LaYCu4O8 (I-4)

LaYCu4O8 was built from LaCu2O4 (I41/a) by replacing 50% of the La by Y in an ordered pattern.

How was it computed?
VASP relaxed the cell in r2SCAN, with PBE PAW potentials (O, Cu, Y_sv, La), a 520 eV cutoff, Gaussian smearing of 0.1 eV. That geometry also served for optPBE-vdW (VASP). A copy was also relaxed with PBEsol (VASP) and the machine-learned potential MACE-MPA-0.

Computing times, on virtual CPUs of a shared Intel Xeon server
Method | k-points | One run
r2SCAN (VASP) | 7×7×7 | not given
r2SCAN (GPAW) | 7×7×7 | 14 min on 8 CPUs
PBEsol (VASP) | 7×7×7 | not given
optPBE-vdW (VASP) | 7×7×7 | not given
HSE06 (VASP) | 4×4×4 | not given
MACE-MPA-0 | n/a | under 1 s on 1 CPU
PBEsol+DMFT (w2dynamics) | 6×6×6 | not given
One run is the wall time to compute the 14-atom cell from scratch, at fixed geometry with those k-points, plus any analysis of its bands, orbitals and charges, which differs between methods. DMFT's k-points and times are for primitive cells, which can have fewer atoms, and one run covers its bands and all the iterations of its loop.

r2SCAN tends to overstate a metal's moments. optPBE-vdW is a nonlocal van der Waals functional whose exchange was fitted to molecular dimers. The density of states is a broadened average over interpolated bands, and can be 20% or more from the value at the Fermi level itself. The spins were started parallel, and another order may lie lower.

Where are the atoms?
Tetragonal, I-4 (No. 82), with a = 5.759 Å, c = 9.667 Å
O 8g (0.130, 0.286, 0.447), 8g (0.220, 0.159, 0.202)
Cu 8g (0.246, 0.006, 0.375)
Y 2c (0, 1/2, 1/4)
La 2a (0, 0, 0)

What does the calculation predict?
Property | r2SCAN | PBEsol | MACE-MPA-0 | optPBE-vdW
Formation energy (eV/atom) | −1.912 | −1.744 | −1.807 | n/a
Spin moment per atom (μB) | 0.14 | 0.12 | n/a | 0.12
Volume per atom (Å³) | 11.45 | 11.27 | 11.75 | n/a
Bulk modulus (GPa) | n/a | n/a | 144 | n/a
Density of states within 0.4 eV of E_F (states/eV per atom) | 0.23 | 0.40 | n/a | 0.39

It has no band gap in r2SCAN, and the states at the Fermi level are mainly Cu d and O p. Dynamical mean-field theory (PBEsol+DMFT in w2dynamics; U = 9.4 eV and J = 0.98 eV on Cu d; a static U of 8 eV on O p; no 4f states) describes the paramagnet at 600 K. Such results depend on U and J, and some true Mott insulators stay metals. The paramagnet is a metal whose quasiparticles are damped, so its mass enhancement is rough. It has a mass enhancement of 2.1 and no large unscreened d moment.

What is known of its stability?
At 0 K, MACE-MPA-0 finds no imaginary vibration at the zone centre. Its r2SCAN energy of mixing from LaCu2O4 and YCu2O4 in the I41/a structure is +3 meV/atom.